Crystal record: Ga3AlAsBi3 (Pmm2)

This crystal was built from Ga3AlPSb3 (Pmm2; itself made from GaSb by substitution) by replacing Sb by Bi, then replacing P by As.

Our DFT code relaxed the cell in r2SCAN, with our DFT code's soft PAW datasets, plane waves to 500 eV, Gaussian smearing of 0.1 eV. A copy was also relaxed with PBEsol (our DFT code) and the machine-learned potential MACE-MPA-0.

Computing times, on virtual CPUs of a shared AMD EPYC server
Method | k-points | One run
r2SCAN (our DFT code) | 9×9×3 | 1.8 min on 1 CPU
PBEsol (our DFT code) | 9×9×3 | 75 s on 1 CPU
rSCAN (GPAW) | 9×9×3 | not given
HSE06 (our DFT code) | 9×9×3 | 75 s on 8 CPUs
MACE-MPA-0 | n/a | under 1 s on 1 CPU
One run is the wall time to compute the 8-atom cell from scratch, at fixed geometry with those k-points, plus any analysis of its bands, orbitals and charges, which differs between methods.

The density of states is a broadened average over interpolated bands, and can be 20% or more from the value at the Fermi level itself.

data_Ga3AlAsBi3
_symmetry_space_group_name_H-M 'Pmm2'
_symmetry_Int_Tables_number 25
_cell_length_a 4.362
_cell_length_b 4.377
_cell_length_c 12.38
_cell_angle_alpha 90
_cell_angle_beta 90
_cell_angle_gamma 90
loop_
_atom_site_label
_atom_site_fract_x
_atom_site_fract_y
_atom_site_fract_z
Al1 0.5 0.5 0.7314
As1 0 0.5 0.626
Ga1 0 0 0.9938
Ga2 0 0 0.518
Ga3 0.5 0.5 0.2564
Bi1 0.5 0 0.8629
Bi2 0.5 0 0.3867
Bi3 0 0.5 0.1249

Formation energy (eV/atom): r2SCAN gives −0.104, PBEsol gives −0.005, MACE-MPA-0 gives −0.047
Volume per atom (Å³): r2SCAN gives 29.54, PBEsol gives 29.30, MACE-MPA-0 gives 30.37
Bulk modulus (GPa): r2SCAN gives 49, PBEsol gives 47, MACE-MPA-0 gives 44
Density of states at E_F (states/eV per atom): r2SCAN gives 0.03, PBEsol gives 0.07
Shear modulus (GPa): r2SCAN gives 28, PBEsol gives 24, MACE-MPA-0 gives 17
Debye temperature from elasticity (K): r2SCAN gives 222, PBEsol gives 204, MACE-MPA-0 gives 174
Highest phonon at Γ (cm⁻¹): PBEsol gives 309, MACE-MPA-0 gives 274

It has no band gap in r2SCAN. It has none in HSE06 either.

At 0 K, PBEsol finds no imaginary vibration at the zone centre.